Computed properties of Rb2BiOF5 (I4mm)

Rb2BiOF5 was derived from Cs2SbOF5 (I4mm) by replacing Sb by Bi, then replacing Cs by Rb.

We optimised the atoms and lattice with plane-wave HSE06 in our DFT code, keeping the symmetry. We then ran TASK (VASP) on the result. For comparison we relaxed it with r2SCAN (our DFT code) and the machine-learned potential SevenNet-0.

Computing times, on virtual CPUs of a shared Intel Xeon server
Method | k-points | One run
HSE06 (our DFT code) | 4×4×4 | 88 s on 2 CPUs
r2SCAN (our DFT code) | 6×6×6 | 1.8 min on 1 CPU
r2SCAN (our DFT code, second run) | 6×6×6 | 69 s on 1 CPU
TASK (VASP) | 6×6×6 | not given
PBE0 (our DFT code) | 3×3×3 | 70 s on 1 CPU
SevenNet-0 | n/a | under 1 s on 1 CPU
One run is the wall time to compute the 9-atom cell from scratch, at fixed geometry with those k-points, plus any analysis of its bands, orbitals and charges, which differs between methods. Semilocal runs correct the energies, forces and stresses of HSE06 (our DFT code) and PBE0 (our DFT code) for a coarse k-mesh, and a single run's time leaves them out.

A machine-learned potential finds that this structure, once disturbed, distorts and gains at least 11 meV per atom. Spin-orbit coupling is left out of the properties listed below, though the crystal holds Bi. TASK is a meta-GGA for band gaps, whose exchange depends strongly on the kinetic energy density, with LDA correlation.

Property | HSE06 | r2SCAN | SevenNet-0 | TASK
Band gap (eV) | 3.93 | 2.42 | n/a | 3.10
Formation energy (eV/atom) | −2.173 | −2.319 | −2.126 | n/a
Volume per atom (Å³) | 21.34 | 19.76 | 21.52 | n/a
Harmonic-mean electron mass (m_e) | n/a | 1.081 | n/a | 2.004
Highest TO phonon at Γ (cm⁻¹) | 700 | 689 | 616 | n/a

In HSE06 the gap is direct. Local-orbital LDA in the program CP2K disagrees on the volume per atom, giving 18.05 Å³.

At 0 K, HSE06 finds it unstable, with imaginary vibration at the zone centre (down to 30i cm⁻¹).

The crystal is tetragonal, I4mm (No. 107), with a = 6.278 Å, c = 9.746 Å. Its sites are O 2a (0, 0, 0.046); F 2a (0, 0, 0.452), 8c (0.229, 0.229, 0.274); Bi 2a (0, 0, 0.243); Rb 4b (0, 1/2, 0.482). Rb has 6 F at 3.01 to 3.15 and 2 O at 3.20 Å; Bi has 5 F at 2.04 to 2.05 and 1 O at 1.92 Å.